Crystal record: Co6OF11 (Amm2)

The starting structure is Materials Project mp-754817.

VASP relaxed the atoms and the lattice in PBE+U, with PBE PAW potentials (O, F, Co), a 520 eV cutoff, Gaussian smearing of 0.05 eV, U = 3.32 eV on Co d and 3×5×5 k-points along the computed cell's own vectors. r2SCAN was run once at that geometry, with no U, from the same starting spins. The spins are collinear and spin–orbit coupling is left out, so no moment has an orbital part. An atom's moment is the part within a sphere round it, so the atoms' moments needn't add up to the cell's. In a test, such moments on V to Ni lay typically 0.2 to 0.4 μB from measured ordered moments. In a test, a search of spin orders like the one below ended with antiparallel spins for three in four known antiferromagnets, and with parallel ones for seven in eight ferromagnets.

Computing times, on virtual CPUs of a shared Intel Xeon server
Method | k-points | Work | Runs | Total CPU time
PBE+U (VASP) | 3×5×5 | 1 cell of 18 atoms, relaxed | 15 | 16 h
r2SCAN (VASP) | 3×5×5 | 1 cell of 18 atoms, fixed geometry | 1 | 71 min
A total includes any relaxation, mostly from another method's geometry, and further runs for band edges, spin states, other properties or references, whose cells and meshes can differ.

The PBE+U formation energy is against the pure elements, each relaxed by the same method but with no U on Co. It includes the fitted corrections of Wang et al. (2021) that the Materials Project uses: −0.687 eV for each O, −0.462 eV for each F and −1.638 eV for each Co. In a test on known compounds, such values lay typically 0.05 eV per atom from measured enthalpies, and over 0.18 in one case of ten. It doesn't show whether the crystal is stable against other compounds.

The crystal is orthorhombic, Amm2 (No. 38), with a = 9.540 Å, b = 6.750 Å, c = 6.598 Å. These and the sites are of the conventional cell, and the computed one has 18 atoms.

Element | Site | Position | Spin moment in PBE+U (μB) | Spin moment in r2SCAN (μB)
O | 2b | 1/2, 0, 0.2004 | 0.35 | 0.35
F | 4c | 0.1686, 0, 0.1997 | −0.02 | −0.02
F | 8f | 0.3370, 0.1949, 0.4993 | 0.05 | 0.05
F | 4d | 0, 0.3038, 0.0055 | 0.02 | 0.02
F | 2b | 1/2, 0, 0.7821 | 0.00 | −0.01
F | 4c | 0.1703, 0, 0.8099 | −0.01 | −0.02
Co | 4c | 0.3409, 0, 0.0056 | −2.71 | −2.64
Co | 2a | 0, 0, 0.0043 | −2.79 | −2.75
Co | 2b | 1/2, 0, 0.4652 | 3.05 | 2.96
Co | 4c | 0.1678, 0, 0.5048 | 2.78 | 2.75

Net spin moment of the 18-atom cell: PBE+U gives 1.00 μB, r2SCAN gives 1.00 μB
Formation energy: PBE+U gives −2.252 eV/atom
Volume: PBE+U gives 11.80 Å³ per atom

In PBE+U the state given has antiparallel spins that don't cancel, and a gap at the computed k-points. Its spins started with sizes of 4 μB on Co. The crystal was first relaxed from a start with parallel spins, and two other patterns of signs were then tried at that geometry. The lower lay 106 meV per atom of Co below the first state, so it was relaxed in its turn and is the one given. The first had parallel spins, with a net moment of 19.00 μB for this cell. An order that wasn't tried may lie lower. The relaxation kept the symmetry of the atoms and their starting spins. Any distortions of under 0.02 Å were then averaged out.